Relaxed structures: TiCoSb

In TiCoSb, every Co atom was replaced by Ni, Rh or Ir. Each began in the structure of TiCoSb, and the atoms and the lattice relaxed within its symmetry.

TiCoSb (F-43m), relaxed in optB88-vdW (SIESTA):
{"group": "F-43m", "cell": {"a": 5.911}, "sites": [["Co", "4c", 0.25, 0.25, 0.25], ["Sb", "4b", 0, 0, 0.5], ["Ti", "4a", 0, 0, 0]]}

TiNiSb (F-43m), relaxed in optB88-vdW (SIESTA):
{"group": "F-43m", "cell": {"a": 5.967}, "sites": [["Ni", "4c", 0.25, 0.25, 0.25], ["Sb", "4b", 0, 0, 0.5], ["Ti", "4a", 0, 0, 0]]}

TiIrSb (F-43m), relaxed in optB88-vdW (SIESTA):
{"group": "F-43m", "cell": {"a": 6.192}, "sites": [["Ir", "4c", 0.25, 0.25, 0.25], ["Sb", "4b", 0, 0, 0.5], ["Ti", "4a", 0, 0, 0]]}

TiRhSb (F-43m), held on the lattice of TiCoSb, relaxed in PBEsol (VASP):
{"group": "F-43m", "cell": {"a": 5.817}, "sites": [["Rh", "4c", 0.25, 0.25, 0.25], ["Sb", "4b", 0, 0, 0.5], ["Ti", "4a", 0, 0, 0]]}

TiRhSb (F-43m), held on the lattice of TiCoSb, relaxed in LDA (GPAW):
{"group": "F-43m", "cell": {"a": 5.761}, "sites": [["Rh", "4c", 0.25, 0.25, 0.25], ["Sb", "4b", 0, 0, 0.5], ["Ti", "4a", 0, 0, 0]]}

TiRhSb (F-43m), held on the lattice of TiCoSb, relaxed in r2SCAN (VASP):
{"group": "F-43m", "cell": {"a": 5.855}, "sites": [["Rh", "4c", 0.25, 0.25, 0.25], ["Sb", "4b", 0, 0, 0.5], ["Ti", "4a", 0, 0, 0]]}

TiRhSb (F-43m), held on the lattice of TiCoSb, relaxed in optB88-vdW (SIESTA):
{"group": "F-43m", "cell": {"a": 5.911}, "sites": [["Rh", "4c", 0.25, 0.25, 0.25], ["Sb", "4b", 0, 0, 0.5], ["Ti", "4a", 0, 0, 0]]}
